Computed properties of Hf3Nb3Sn2 (R-3)

Hf3Nb3Sn2 was derived from Nb3Si (Pm-3n) by making a 2 + 2 superlattice of Nb and Hf (111) planes, then replacing Si by Sn.

Method
r2SCAN: meta-GGA DFT (VASP), gave the structure
PBEsol: plane-wave DFT (VASP), relaxed for itself
MACE-MPA-0: machine-learned potential, relaxed for itself

Computing times, on virtual CPUs of a shared Intel Xeon server
Method | k-points | One run
r2SCAN (VASP) | 5×5×5 | 2.8 min on 12 CPUs
PBEsol (VASP) | 5×5×5 | 2 min on 8 CPUs
MACE-MPA-0 | n/a | under 1 s on 1 CPU
One run is the wall time to compute the 16-atom cell from scratch, at fixed geometry with those k-points, plus any analysis of its bands, orbitals and charges, which differs between methods.

The density of states is a broadened average over interpolated bands, and can be 20% or more from the value at the Fermi level itself.

Structure
The crystal is trigonal (R-3). Its primitive cell in POSCAR format:
Hf3Nb3Sn2
1.0
0 -4.4325 -6.2907
3.8386 -6.6487 0
-3.8386 -6.6487 0
Sn Hf Nb
4 6 6
Direct
0 0 0
0.5 0.5 0.5
0.7407 0.7531 0.7531
0.2593 0.2469 0.2469
0.6384 0.1294 0.8639
0.3616 0.8706 0.1361
0.3616 0.1361 0.6317
0.6384 0.8639 0.3683
0.3616 0.6317 0.8706
0.6384 0.3683 0.1294
0.1152 0.6149 0.3896
0.8848 0.3851 0.6104
0.8848 0.6104 0.1196
0.1152 0.3896 0.8804
0.8848 0.1196 0.3851
0.1152 0.8804 0.6149

Properties
Formation energy (eV/atom): r2SCAN gives −0.244, PBEsol gives −0.250, MACE-MPA-0 gives −0.236
Volume per atom (Å³): r2SCAN gives 20.07, PBEsol gives 19.55, MACE-MPA-0 gives 20.10
Bulk modulus (GPa): MACE-MPA-0 gives 110
Density of states within 0.4 eV of E_F (states/eV per atom): r2SCAN gives 0.94, PBEsol gives 1.05

It has no band gap in r2SCAN, and the states at the Fermi level are mainly Nb d and Hf d.

Stability
At 0 K, MACE-MPA-0 finds no imaginary vibration at the zone centre.